Relaxed structures: NaLiAl2O4

In NaLiAl2O4, one Na atom in 4 was replaced by Ag, Cd or Ba. All runs used one cell of 32 atoms, in which the atoms and the lattice relaxed.

NaLiAl2O4 (C2/m), relaxed in PBEsol:
{"group": "C2/m", "cell": {"a": 10.224, "b": 2.842, "c": 4.934, "beta": 98.96}, "sites": [["Al", "4i", 0.2499, 0, 0.7517], ["Li", "2a", 0, 0, 0], ["Na", "2d", 0, 0.5, 0.5], ["O", "4i", 0.1472, 0.5, 0.8897], ["O", "4i", 0.1522, 0, 0.3788]]}

Ag substituting for Na in NaLiAl2O4 (C2/m), 1 in 4, relaxed in PBEsol:
{"group": "P-1", "cell": {"a": 6.733, "b": 6.78, "c": 7.552, "alpha": 75.83, "beta": 66.14, "gamma": 67.95}, "sites": [["Ag", "1d", 0.5, 0, 0], ["Al", "2i", 0.0578, 0.9373, 0.3156], ["Al", "2i", 0.1894, 0.8094, 0.9372], ["Al", "2i", 0.3103, 0.6856, 0.5667], ["Al", "2i", 0.4362, 0.5627, 0.1893], ["Li", "2i", 0.1278, 0.3712, 0.1245], ["Li", "2i", 0.3771, 0.1244, 0.3726], ["Na", "1g", 0, 0.5, 0.5], ["Na", "2i", 0.2516, 0.2481, 0.7503], ["O", "2i", 0.0124, 0.1927, 0.414], ["O", "2i", 0.1167, 0.0685, 0.0526], ["O", "2i", 0.125, 0.6797, 0.201], ["O", "2i", 0.2405, 0.5547, 0.8338], ["O", "2i", 0.2612, 0.9418, 0.6662], ["O", "2i", 0.3677, 0.8141, 0.3065], ["O", "2i", 0.3763, 0.4286, 0.4513], ["O", "2i", 0.4934, 0.3124, 0.084]]}

Ba substituting for Na in NaLiAl2O4 (C2/m), 1 in 4, spin-polarized, relaxed in PBEsol:
{"group": "P-1", "cell": {"a": 7.209, "b": 7.399, "c": 7.603, "alpha": 66.85, "beta": 75.7, "gamma": 62.68}, "sites": [["Al", "2i", 0.0612, 0.9336, 0.6892], ["Al", "2i", 0.1866, 0.8129, 0.0591], ["Al", "2i", 0.3044, 0.6801, 0.4439], ["Al", "2i", 0.4299, 0.5508, 0.8222], ["Ba", "1f", 0.5, 0, 0.5], ["Li", "2i", 0.1789, 0.4636, 0.3339], ["Li", "2i", 0.3168, 0.0363, 0.1542], ["Na", "1c", 0, 0.5, 0], ["Na", "2i", 0.24, 0.2684, 0.7614], ["O", "2i", 0.0589, 0.7567, 0.3222], ["O", "2i", 0.0708, 0.1103, 0.0504], ["O", "2i", 0.1855, 0.9771, 0.4227], ["O", "2i", 0.1863, 0.6297, 0.7038], ["O", "2i", 0.3012, 0.8548, 0.8042], ["O", "2i", 0.3117, 0.5115, 0.0819], ["O", "2i", 0.4337, 0.7424, 0.1774], ["O", "2i", 0.4345, 0.3924, 0.4462]]}
